Relaxed structures: MgI2

In a sheet of MgI2, one I atom in 24 was replaced by Cl, Br or Te. All runs used one cell of 36 atoms, in which the atoms and the in-plane lattice relaxed.

A sheet of MgI2, relaxed in PBE (VASP):
36
Lattice="12.6034 7.2766 0 -12.6034 7.2766 0 0 0 16.3524" pbc="T T F"
I -2.101 1.213 6.503
I 2.101 1.213 6.503
I -8.402 4.851 6.503
I -4.201 4.851 6.503
I 0 4.851 6.503
I 4.201 4.851 6.503
I 8.402 4.851 6.503
I -6.302 8.489 6.503
I -2.101 8.489 6.503
I 2.101 8.489 6.503
I 6.302 8.489 6.503
I 0 12.128 6.503
Mg 0 0 8.176
Mg -6.302 3.638 8.176
Mg -2.101 3.638 8.176
Mg 2.101 3.638 8.176
Mg 6.302 3.638 8.176
Mg -8.402 7.277 8.176
Mg -4.201 7.277 8.176
Mg 0 7.277 8.176
Mg 4.201 7.277 8.176
Mg 8.402 7.277 8.176
Mg -2.101 10.915 8.176
Mg 2.101 10.915 8.176
I -4.201 2.426 9.849
I 0 2.426 9.849
I 4.201 2.426 9.849
I -10.503 6.064 9.849
I -6.302 6.064 9.849
I -2.101 6.064 9.849
I 2.101 6.064 9.849
I 6.302 6.064 9.849
I 10.503 6.064 9.849
I -4.201 9.702 9.849
I 0 9.702 9.849
I 4.201 9.702 9.849

Cl substituting for I in a sheet of MgI2, 1 in 24, relaxed in PBE (VASP):
36
Lattice="12.5375 7.2385 0 -12.5375 7.2385 0 0 0 16.3524" pbc="T T F"
I -2.01 1.21 6.492
I -4.182 4.828 6.461
I 0.037 4.754 6.492
I 4.142 4.754 6.492
I 8.362 4.828 6.461
I -8.402 4.893 6.492
I -6.349 8.449 6.492
I -2.09 8.445 6.463
I 2.09 8.441 6.461
I 6.269 8.445 6.463
I 0.043 12.132 6.492
Cl 2.09 1.206 7.022
Mg -6.283 3.639 8.139
Mg -4.204 7.241 8.139
Mg 0.01 7.216 8.139
Mg 4.169 7.216 8.139
Mg 8.383 7.241 8.139
Mg -2.075 10.878 8.139
Mg 0.093 0.054 8.208
Mg 2.09 3.512 8.208
Mg -2.089 3.619 8.163
Mg 6.269 3.619 8.163
Mg -8.452 7.292 8.208
Mg 2.09 10.858 8.163
I -6.281 6.039 9.825
I -2.096 6.038 9.816
I 2.09 6.018 9.825
I 6.275 6.038 9.816
I 10.46 6.039 9.825
I -0.002 9.643 9.816
I 4.181 9.643 9.816
I -4.17 9.654 9.816
I 8.35 9.654 9.816
I -0.024 2.427 9.916
I 4.203 2.427 9.916
I 2.09 13.243 9.916

Br substituting for I in a sheet of MgI2, 1 in 24, relaxed in PBE (VASP):
36
Lattice="12.564 7.2538 0 -12.564 7.2538 0 0 0 16.3524" pbc="T T F"
I -2.045 1.211 6.497
I -4.19 4.837 6.477
I 0.023 4.792 6.497
I 4.165 4.792 6.497
I 8.378 4.837 6.477
I -8.402 4.878 6.497
I -6.331 8.465 6.497
I -2.094 8.463 6.477
I 2.094 8.461 6.477
I 6.282 8.463 6.477
I 0.026 12.131 6.497
Br 2.094 1.209 6.808
Mg 0.051 0.029 8.201
Mg -6.291 3.638 8.152
Mg -2.093 3.626 8.168
Mg 2.094 3.568 8.201
Mg 6.281 3.626 8.168
Mg 0.006 7.24 8.152
Mg 4.182 7.24 8.152
Mg -8.427 7.283 8.201
Mg -4.202 7.256 8.152
Mg 8.39 7.256 8.152
Mg -2.085 10.892 8.152
Mg 2.094 10.882 8.168
I -6.287 6.048 9.836
I -2.098 6.049 9.828
I 2.094 6.039 9.836
I 6.286 6.049 9.828
I 10.475 6.048 9.836
I -4.183 9.673 9.828
I -0.002 9.666 9.828
I 4.19 9.666 9.828
I 8.37 9.673 9.828
I -0.015 2.427 9.892
I 4.203 2.426 9.892
I 2.094 13.282 9.892

Te substituting for I in a sheet of MgI2, 1 in 24, spin-polarized, relaxed in PBE (VASP):
36
Lattice="12.5588 7.2508 0 -12.5588 7.2508 0 0 0 16.3524" pbc="T T F"
Te 2.093 1.208 6.42
I -2.056 1.221 6.498
I -4.193 4.838 6.487
I 0.007 4.796 6.498
I 4.179 4.796 6.498
I 8.379 4.838 6.487
I -8.402 4.859 6.498
I -6.316 8.472 6.498
I -2.093 8.459 6.484
I 2.093 8.452 6.487
I 6.279 8.459 6.484
I 0.029 12.11 6.498
Mg 0.075 0.043 8.219
Mg 2.093 3.539 8.219
Mg -6.288 3.638 8.164
Mg -2.09 3.624 8.18
Mg 6.277 3.624 8.18
Mg 0.006 7.237 8.164
Mg 4.18 7.237 8.164
Mg -8.447 7.294 8.219
Mg -4.201 7.252 8.164
Mg 8.388 7.252 8.164
Mg -2.085 10.889 8.164
Mg 2.093 10.879 8.18
I -2.098 6.047 9.839
I 2.093 6.026 9.838
I 6.285 6.047 9.839
I -6.293 6.05 9.838
I 10.48 6.05 9.838
I -4.179 9.67 9.839
I -0.002 9.661 9.839
I 4.188 9.661 9.839
I 8.366 9.67 9.839
I -0.026 2.432 9.924
I 4.212 2.432 9.924
I 2.093 13.264 9.924
